Computed properties of Mg5Pt3 (Cmmm)

This crystal was modelled from Mg5Au3 (Cmmm) by replacing Au by Pt.

r2SCAN: meta-GGA DFT (VASP), gave the structure
PBEsol: plane-wave DFT (VASP), relaxed for itself
PET-MAD-S 1.6: machine-learned potential, relaxed for itself
optPBE-vdW: plane-wave DFT (VASP), relaxed for itself

Computing times, on virtual CPUs of a shared Intel Xeon server
Method | k-points | One run
r2SCAN (VASP) | 7×7×8 | not given
r2SCAN (GPAW) | 7×7×8 | 2.7 min on 8 CPUs
PBEsol (VASP) | 7×7×8 | not given
optPBE-vdW (VASP) | 7×7×8 | not given
LAK (VASP) | 7×7×8 | not given
HSE06 (VASP) | 6×6×8 | not given
HSE12s (VASP) | 6×6×8 | not given
PET-MAD-S 1.6 | n/a | under 1 s on 1 CPU
One run is the wall time to compute the 8-atom cell from scratch, at fixed geometry with those k-points, plus any analysis of its bands, orbitals and charges, which differs between methods. HSE06 (VASP) takes its exact exchange from every second k-point along each axis.

optPBE-vdW is a nonlocal van der Waals functional whose exchange was fitted to molecular dimers. The density of states is a broadened average over interpolated bands, and can be 20% or more from the value at the Fermi level itself.

The crystal is orthorhombic (Cmmm). Its primitive cell in extended XYZ format, in Å:
8
Lattice="3.5108 -4.3408 0 3.5108 4.3408 0 0 0 4.3121" pbc="T T T"
Mg 0 0 0
Mg 1.755 2.17 0
Mg 1.755 -2.17 0
Mg 1.974 0 2.156
Mg 5.048 0 2.156
Pt 3.511 0 0
Pt 3.511 -2.378 2.156
Pt 3.511 2.378 2.156

Property | r2SCAN | PBEsol | PET-MAD-S 1.6 | optPBE-vdW
Formation energy (eV/atom) | −0.731 | −0.645 | −0.736 | −0.730
Volume per atom (Å³) | 16.43 | 16.37 | 16.49 | 16.99
Bulk modulus (GPa) | n/a | n/a | 88 | n/a
Density of states at E_F (states/eV per atom) | 0.29 | 0.31 | n/a | 0.32

It has no band gap in r2SCAN, and the states at the Fermi level are mainly Pt d and Pt p. It has none in HSE06 or HSE12s either. The force field EAM has no result, as it relaxes the crystal to another structure.

At 0 K, PET-MAD-S 1.6 finds a vibration that is very soft or unstable.